Relaxed structures: BaGeAs2O8

Biaxial strain was applied to BaGeAs2O8 in the (001) plane. Positive strain is tensile. Indices refer to the conventional cell of the ordered crystal (C2/m). The atoms and the rest of the lattice relaxed, so that the only stress is the imposed one.

BaGeAs2O8 (C2/m), relaxed in r2SCAN (VASP):
{"group": "C2/m", "cell": {"a": 8.106, "b": 5.338, "c": 7.812, "beta": 95.03}, "sites": [["As", "4i", 0.1283, 0.5, 0.3059], ["Ba", "2a", 0, 0, 0], ["Ge", "2c", 0, 0, 0.5], ["O", "4i", 0.1848, 0.5, 0.1055], ["O", "4i", 0.2289, 0, 0.5234], ["O", "8j", 0.0037, 0.2421, 0.3217]]}

BaGeAs2O8 (C2/m), relaxed in PBEsol (VASP):
{"group": "C2/m", "cell": {"a": 8.095, "b": 5.351, "c": 7.769, "beta": 94.81}, "sites": [["As", "4i", 0.1289, 0.5, 0.3046], ["Ba", "2a", 0, 0, 0], ["Ge", "2c", 0, 0, 0.5], ["O", "4i", 0.1865, 0.5, 0.1016], ["O", "4i", 0.2301, 0, 0.5198], ["O", "8j", 0.0021, 0.2408, 0.3189]]}

BaGeAs2O8 (C2/m), relaxed in LAK (VASP):
{"group": "C2/m", "cell": {"a": 8.163, "b": 5.367, "c": 7.875, "beta": 94.92}, "sites": [["As", "4i", 0.1286, 0.5, 0.305], ["Ba", "2a", 0, 0, 0], ["Ge", "2c", 0, 0, 0.5], ["O", "4i", 0.1844, 0.5, 0.105], ["O", "4i", 0.2288, 0, 0.5256], ["O", "8j", 0.0051, 0.2423, 0.3216]]}

BaGeAs2O8 (C2/m), -1.6% biaxial strain in the (001) plane, relaxed in r2SCAN (VASP):
{"group": "C2/m", "cell": {"a": 7.976, "b": 5.253, "c": 7.886, "beta": 95.38}, "sites": [["As", "4i", 0.1268, 0.5, 0.3058], ["Ba", "2a", 0, 0, 0], ["Ge", "2c", 0, 0, 0.5], ["O", "4i", 0.1835, 0.5, 0.1071], ["O", "4i", 0.2317, 0, 0.5215], ["O", "8j", 0.0006, 0.2408, 0.679]]}

BaGeAs2O8 (C2/m), -1.6% biaxial strain in the (001) plane, relaxed in PBEsol (VASP):
{"group": "C2/m", "cell": {"a": 7.966, "b": 5.266, "c": 7.843, "beta": 95.2}, "sites": [["As", "4i", 0.1274, 0.5, 0.3043], ["Ba", "2a", 0, 0, 0], ["Ge", "2c", 0, 0, 0.5], ["O", "4i", 0.1848, 0.5, 0.103], ["O", "4i", 0.2329, 0, 0.5181], ["O", "8j", 0.0023, 0.2394, 0.6818]]}

BaGeAs2O8 (C2/m), -0.8% biaxial strain in the (001) plane, relaxed in r2SCAN (VASP):
{"group": "C2/m", "cell": {"a": 8.041, "b": 5.295, "c": 7.848, "beta": 95.21}, "sites": [["As", "4i", 0.1275, 0.5, 0.3059], ["Ba", "2a", 0, 0, 0], ["Ge", "2c", 0, 0, 0.5], ["O", "4i", 0.1842, 0.5, 0.1063], ["O", "4i", 0.2303, 0, 0.5224], ["O", "8j", 0.0015, 0.2415, 0.3214]]}

BaGeAs2O8 (C2/m), -0.8% biaxial strain in the (001) plane, relaxed in PBEsol (VASP):
{"group": "C2/m", "cell": {"a": 8.03, "b": 5.309, "c": 7.805, "beta": 95.01}, "sites": [["As", "4i", 0.1281, 0.5, 0.3045], ["Ba", "2a", 0, 0, 0], ["Ge", "2c", 0, 0, 0.5], ["O", "4i", 0.1856, 0.5, 0.1023], ["O", "4i", 0.2315, 0, 0.5189], ["O", "8j", 0.0001, 0.2401, 0.6815]]}

BaGeAs2O8 (C2/m), +0.8% biaxial strain in the (001) plane, relaxed in r2SCAN (VASP):
{"group": "C2/m", "cell": {"a": 8.171, "b": 5.381, "c": 7.776, "beta": 94.83}, "sites": [["As", "4i", 0.1291, 0.5, 0.3059], ["Ba", "2a", 0, 0, 0], ["Ge", "2c", 0, 0, 0.5], ["O", "4i", 0.1854, 0.5, 0.1045], ["O", "4i", 0.2275, 0, 0.5245], ["O", "8j", 0.0059, 0.2428, 0.322]]}

BaGeAs2O8 (C2/m), +0.8% biaxial strain in the (001) plane, relaxed in PBEsol (VASP):
{"group": "C2/m", "cell": {"a": 8.16, "b": 5.394, "c": 7.734, "beta": 94.61}, "sites": [["As", "4i", 0.1298, 0.5, 0.3046], ["Ba", "2a", 0, 0, 0], ["Ge", "2c", 0, 0, 0.5], ["O", "4i", 0.1873, 0.5, 0.1008], ["O", "4i", 0.2287, 0, 0.5208], ["O", "8j", 0.0043, 0.2414, 0.3192]]}

BaGeAs2O8 (C2/m), +1.6% biaxial strain in the (001) plane, relaxed in r2SCAN (VASP):
{"group": "C2/m", "cell": {"a": 8.236, "b": 5.423, "c": 7.743, "beta": 94.63}, "sites": [["As", "4i", 0.13, 0.5, 0.3058], ["Ba", "2a", 0, 0, 0], ["Ge", "2c", 0, 0, 0.5], ["O", "4i", 0.1861, 0.5, 0.1035], ["O", "4i", 0.226, 0, 0.5258], ["O", "8j", 0.0081, 0.2434, 0.3224]]}

BaGeAs2O8 (C2/m), +1.6% biaxial strain in the (001) plane, relaxed in PBEsol (VASP):
{"group": "C2/m", "cell": {"a": 8.225, "b": 5.437, "c": 7.701, "beta": 94.39}, "sites": [["As", "4i", 0.1307, 0.5, 0.3046], ["Ba", "2a", 0, 0, 0], ["Ge", "2c", 0, 0, 0.5], ["O", "4i", 0.1882, 0.5, 0.0999], ["O", "4i", 0.2272, 0, 0.5219], ["O", "8j", 0.0065, 0.2421, 0.3195]]}

BaGeAs2O8 (C2/m), +1.6% biaxial strain in the (001) plane, relaxed in LAK (VASP):
{"group": "C2/m", "cell": {"a": 8.293, "b": 5.453, "c": 7.799, "beta": 94.55}, "sites": [["As", "4i", 0.1303, 0.5, 0.3049], ["Ba", "2a", 0, 0, 0], ["Ge", "2c", 0, 0, 0.5], ["O", "4i", 0.1856, 0.5, 0.1029], ["O", "4i", 0.226, 0, 0.5279], ["O", "8j", 0.0095, 0.2436, 0.3223]]}

BaGeAs2O8 (C2/m), +1.6% biaxial strain in the (001) plane, other dimensions held, relaxed in r2SCAN (VASP):
{"group": "C2/m", "cell": {"a": 8.236, "b": 5.423, "c": 7.813, "beta": 95.1}, "sites": [["As", "4i", 0.1292, 0.5, 0.3064], ["Ba", "2a", 0, 0, 0], ["Ge", "2c", 0, 0, 0.5], ["O", "4i", 0.1848, 0.5, 0.1059], ["O", "4i", 0.2258, 0, 0.5263], ["O", "8j", 0.0077, 0.2431, 0.3229]]}

BaGeAs2O8 (C2/m), +1.6% biaxial strain in the (001) plane, other dimensions held, relaxed in PBEsol (VASP):
{"group": "C2/m", "cell": {"a": 8.225, "b": 5.437, "c": 7.77, "beta": 94.9}, "sites": [["As", "4i", 0.1298, 0.5, 0.305], ["Ba", "2a", 0, 0, 0], ["Ge", "2c", 0, 0, 0.5], ["O", "4i", 0.1869, 0.5, 0.1022], ["O", "4i", 0.227, 0, 0.5225], ["O", "8j", 0.0061, 0.2417, 0.3199]]}
